Relaxed structures: ZrV4W

One point defect at a time was put into ZrV4W: V vacancy; Zr vacancy; V-on-Zr antisite. The perfect cell has 24 atoms. Its lattice was held, and the atoms relaxed.

A neutral V vacancy in ZrV4W (F-43m), 24-atom cell, relaxed in r2SCAN (VASP) (doubtful: the result may have an error that comes from the set-up or the analysis):
{"group": "R3m", "cell": {"a": 10.107, "c": 12.378}, "sites": [["V", "9b", 0.001, 0.5005, 0.6259], ["V", "9b", 0.083, 0.1659, 0.7805], ["V", "9b", 0.1643, 0.0821, 0.4699], ["V", "18c", 0, 0.2523, 0.1253], ["W", "3a", 0, 0, 0.2555], ["W", "9b", 0.1744, 0.3488, 0.5804], ["Zr", "3a", 0, 0, 0.9967], ["Zr", "9b", 0.0068, 0.5034, 0.0003]]}

A neutral V vacancy in ZrV4W (F-43m), 24-atom cell, relaxed in PBEsol (Quantum ESPRESSO) (doubtful: the result may have an error that comes from the set-up or the analysis):
{"group": "R3m", "cell": {"a": 10.016, "c": 12.267}, "sites": [["V", "9b", 0.0005, 0.5002, 0.6256], ["V", "9b", 0.0826, 0.1652, 0.7797], ["V", "9b", 0.1631, 0.0816, 0.4706], ["V", "18c", 0.0812, 0.4144, 0.7919], ["W", "3a", 0, 0, 0.2554], ["W", "9b", 0.1743, 0.3485, 0.5807], ["Zr", "3a", 0, 0, 0.9967], ["Zr", "9b", 0.007, 0.5035, 0.0006]]}

A neutral Zr vacancy in ZrV4W (F-43m), 24-atom cell, relaxed in r2SCAN (VASP):
{"group": "P-43m", "cell": {"a": 7.147}, "sites": [["V", "4e", 0.3709, 0.3709, 0.3709], ["V", "12i", 0.1186, 0.1186, 0.3689], ["W", "4e", 0.2603, 0.2603, 0.7397], ["Zr", "3c", 0, 0.5, 0.5]]}

A neutral Zr vacancy in ZrV4W (F-43m), 24-atom cell, relaxed in PBEsol (Quantum ESPRESSO):
{"group": "P-43m", "cell": {"a": 7.082}, "sites": [["V", "4e", 0.3715, 0.3715, 0.3715], ["V", "12i", 0.1193, 0.1193, 0.3687], ["W", "4e", 0.2587, 0.2587, 0.7413], ["Zr", "3c", 0, 0.5, 0.5]]}

A neutral V-on-Zr antisite in ZrV4W (F-43m), 24-atom cell, relaxed in r2SCAN (VASP):
{"group": "P-43m", "cell": {"a": 7.147}, "sites": [["V", "1a", 0, 0, 0], ["V", "4e", 0.3738, 0.3738, 0.3738], ["V", "12i", 0.1213, 0.1213, 0.3682], ["W", "4e", 0.2469, 0.2469, 0.7531], ["Zr", "3c", 0, 0.5, 0.5]]}

A neutral V-on-Zr antisite in ZrV4W (F-43m), 24-atom cell, relaxed in PBEsol (Quantum ESPRESSO):
{"group": "P-43m", "cell": {"a": 7.082}, "sites": [["V", "1a", 0, 0, 0], ["V", "4e", 0.3743, 0.3743, 0.3743], ["V", "12i", 0.1214, 0.1214, 0.3687], ["W", "4e", 0.2468, 0.2468, 0.7532], ["Zr", "3c", 0, 0.5, 0.5]]}
